Relaxed structures: Ca2Cu2Ga

The outermost plane of Ca on both faces of a (100) film of Ca2Cu2Ga was replaced by Mg, Cd or Ba. The film has 20 atoms in its cell. They relaxed, at the in-plane lattice that an earlier step gave it.

A (100) film of Ca2Cu2Ga, about 8 Å thick, relaxed in PBEsol:
20
Lattice="8.8869 0 0 0 5.3161 0 0 0 19.3415" pbc="T T F"
Ca 1.79 2.658 6.376
Ca 7.097 2.658 6.376
Ga 0 0 6.565
Cu 4.443 1.269 6.667
Cu 4.443 4.047 6.667
Ca 2.662 0 8.629
Ca 6.225 0 8.629
Cu 0 1.414 8.555
Cu 0 3.902 8.555
Ga 4.443 2.658 8.71
Ga 0 0 10.631
Ca 1.782 2.658 10.713
Ca 7.105 2.658 10.713
Cu 4.443 1.244 10.786
Cu 4.443 4.072 10.786
Cu 0 1.389 12.675
Cu 0 3.927 12.675
Ga 4.443 2.658 12.777
Ca 2.654 0 12.966
Ca 6.233 0 12.966

A (100) film of Ca2Cu2Ga, about 8 Å thick, relaxed in r2SCAN:
20
Lattice="8.8869 0 0 0 5.3161 0 0 0 19.3415" pbc="T T F"
Ca 1.79 2.658 6.301
Ca 7.097 2.658 6.301
Ga 0 0 6.537
Cu 4.443 1.277 6.644
Cu 4.443 4.039 6.644
Cu 0 1.412 8.535
Cu 0 3.904 8.535
Ca 2.654 0 8.612
Ca 6.233 0 8.612
Ga 4.443 2.658 8.707
Ga 0 0 10.634
Ca 1.79 2.658 10.729
Ca 7.097 2.658 10.729
Cu 4.443 1.246 10.807
Cu 4.443 4.07 10.807
Cu 0 1.381 12.698
Cu 0 3.935 12.698
Ga 4.443 2.658 12.804
Ca 2.653 0 13.041
Ca 6.234 0 13.041

A (100) film of Ca2Cu2Ga, about 8 Å thick, with Mg for the outermost Ca, relaxed in PBEsol:
20
Lattice="8.8869 0 0 0 5.3161 0 0 0 19.5897" pbc="T T F"
Ga 0 0 6.69
Cu 4.443 1.365 6.77
Cu 4.443 3.951 6.77
Mg 1.747 2.658 6.913
Mg 7.14 2.658 6.913
Ca 2.68 0 8.692
Ca 6.207 0 8.692
Cu 0 1.423 8.681
Cu 0 3.893 8.681
Ga 4.443 2.658 8.864
Ga 0 0 10.726
Cu 4.443 1.235 10.909
Ca 1.764 2.658 10.898
Ca 7.123 2.658 10.898
Cu 4.443 4.082 10.909
Mg 2.697 0 12.676
Mg 6.19 0 12.676
Cu 0 1.293 12.82
Cu 0 4.023 12.82
Ga 4.443 2.658 12.9

A (100) film of Ca2Cu2Ga, about 8 Å thick, with Mg for the outermost Ca, relaxed in r2SCAN:
20
Lattice="8.8869 0 0 0 5.3161 0 0 0 19.5897" pbc="T T F"
Ga 0 0 6.679
Cu 4.443 1.383 6.726
Cu 4.443 3.933 6.726
Mg 1.687 2.658 6.856
Mg 7.199 2.658 6.856
Ca 2.677 0 8.659
Ca 6.21 0 8.659
Cu 0 1.416 8.684
Cu 0 3.9 8.684
Ga 4.443 2.658 8.839
Ga 0 0 10.75
Cu 4.443 1.242 10.906
Ca 1.767 2.658 10.931
Ca 7.12 2.658 10.931
Cu 4.443 4.074 10.906
Mg 2.756 0 12.733
Mg 6.131 0 12.733
Cu 0 1.275 12.864
Ga 4.443 2.658 12.911
Cu 0 4.041 12.864

A (100) film of Ca2Cu2Ga, about 8 Å thick, with Cd for the outermost Ca, relaxed in PBEsol:
20
Lattice="8.8869 0 0 0 5.3161 0 0 0 19.5897" pbc="T T F"
Ga 0 0 6.622
Cu 4.443 1.357 6.821
Cu 4.443 3.959 6.821
Cd 1.928 2.658 7.067
Cd 6.959 2.658 7.067
Cu 0 1.431 8.621
Cu 0 3.885 8.621
Ca 2.677 0 8.696
Ca 6.21 0 8.696
Ga 4.443 2.658 8.965
Ga 0 0 10.625
Ca 1.766 2.658 10.894
Ca 7.121 2.658 10.894
Cu 4.443 1.227 10.969
Cu 4.443 4.089 10.969
Cd 2.515 0 12.523
Cd 6.371 0 12.523
Cu 0 1.301 12.768
Cu 0 4.015 12.768
Ga 4.443 2.658 12.968

A (100) film of Ca2Cu2Ga, about 8 Å thick, with Cd for the outermost Ca, relaxed in r2SCAN:
20
Lattice="8.8869 0 0 0 5.3161 0 0 0 19.5897" pbc="T T F"
Ga 0 0 6.614
Cu 4.443 1.379 6.768
Cu 4.443 3.937 6.768
Cd 1.882 2.658 6.971
Cd 7.005 2.658 6.971
Cu 0 1.424 8.62
Cu 0 3.892 8.62
Ca 2.677 0 8.652
Ca 6.21 0 8.652
Ga 4.443 2.658 8.951
Ga 0 0 10.638
Ca 1.766 2.658 10.938
Ca 7.121 2.658 10.938
Cu 4.443 1.234 10.969
Cu 4.443 4.082 10.969
Cd 2.561 0 12.618
Cd 6.325 0 12.618
Cu 0 1.279 12.822
Cu 0 4.037 12.822
Ga 4.443 2.658 12.975

A (100) film of Ca2Cu2Ga, about 8 Å thick, with Ba for the outermost Ca, relaxed in PBEsol:
20
Lattice="8.8869 0 0 0 5.3161 0 0 0 19.5897" pbc="T T F"
Ba 1.88 2.658 6.022
Ba 7.007 2.658 6.022
Ga 0 0 6.687
Cu 4.443 1.22 6.851
Cu 4.443 4.097 6.851
Cu 0 1.422 8.662
Cu 0 3.894 8.662
Ca 2.632 0 8.761
Ca 6.255 0 8.761
Ga 4.443 2.658 8.859
Ga 0 0 10.73
Ca 1.811 2.658 10.828
Ca 7.076 2.658 10.828
Cu 4.443 1.236 10.928
Cu 4.443 4.08 10.928
Cu 0 1.439 12.739
Cu 0 3.878 12.739
Ga 4.443 2.658 12.903
Ba 2.564 0 13.567
Ba 6.323 0 13.567

A (100) film of Ca2Cu2Ga, about 8 Å thick, with Ba for the outermost Ca, relaxed in r2SCAN:
20
Lattice="8.8869 0 0 0 5.3161 0 0 0 19.5897" pbc="T T F"
Ba 1.901 2.658 5.858
Ba 6.986 2.658 5.858
Ga 0 0 6.646
Cu 4.443 1.231 6.84
Cu 4.443 4.085 6.84
Cu 0 1.418 8.624
Cu 0 3.898 8.624
Ca 2.625 0 8.742
Ca 6.262 0 8.742
Ga 4.443 2.658 8.873
Ga 0 0 10.717
Ca 1.818 2.658 10.848
Ca 7.069 2.658 10.848
Cu 4.443 1.24 10.966
Cu 4.443 4.076 10.966
Cu 0 1.427 12.749
Cu 0 3.89 12.749
Ga 4.443 2.658 12.944
Ba 2.543 0 13.732
Ba 6.344 0 13.732
